P4SeTe5 (C2/m)

This crystal was built from Bi4SeTe5 (C2/m) by replacing Bi by P.

How was it computed?
We optimised the atoms and lattice with plane-wave r2SCAN, keeping the symmetry. For comparison we relaxed it with the hybrid HSE06 and PBEsol.

Computing times, on virtual CPUs of a shared AMD EPYC server
Method | k-points | One run
r2SCAN | 9×5×9 | 78 s on 2 CPUs
PBEsol | 9×5×9 | 90 s on 1 CPU
r2SCAN+SOC | 9×5×9 | 1.8 min on 6 CPUs
HISS | 5×3×5 | 54 s on 4 CPUs
HSE06 | 9×5×9 | 64 s on 16 CPUs
One run is the wall time to compute the 10-atom cell from scratch, at fixed geometry with those k-points, plus any analysis of its bands, orbitals and charges, which differs between methods.

A machine-learned potential finds that this structure, once disturbed, distorts and gains at least 33 meV per atom. The formation energy's elemental references include orthorhombic P. HSE06 tends to make a metal's bands too wide and its moments too large, so a GGA is often nearer to measurement. The density of states is a broadened average over interpolated bands, and can be 20% or more from the value at the Fermi level itself.

What does the calculation predict?
Property | Method and value
Formation energy (eV/atom) | r2SCAN gives 0.212, HSE06 gives 0.243, PBEsol gives 0.133
Volume per atom (Å³) | r2SCAN gives 26.39, HSE06 gives 25.85, PBEsol gives 24.22
Density of states at E_F (states/eV per atom) | r2SCAN gives 0.35, HSE06 gives 0.30, PBEsol gives 0.38

It has no band gap in r2SCAN, and the states at the Fermi level are mainly Te p. It has none in HSE06 either. With 12×6×12 k-points in place of 9×5×9, r2SCAN gives a density of states at E_F of 0.38 states/eV per atom.

What is known of its stability?
At 0 K, PBEsol finds it unstable, with imaginary vibration at the zone centre (down to 73i cm⁻¹). In r2SCAN it is unstable against its elements.

Where are the atoms?
The crystal is monoclinic (C2/m). Its primitive cell in POSCAR format:
P4SeTe5
1.0
0 3.8322 0
-1.6362 0 7.6454
8.9768 -1.9161 0.1487
Se Te P
1 5 4
Direct
0 0.5 0
0 0 0
0.3182 0.6805 0.6364
0.6818 0.3195 0.3636
0.3387 0.1747 0.6773
0.6613 0.8253 0.3227
0.1756 0.5748 0.3511
0.8244 0.4252 0.6489
0.4805 0.2488 0.9609
0.5195 0.7512 0.0391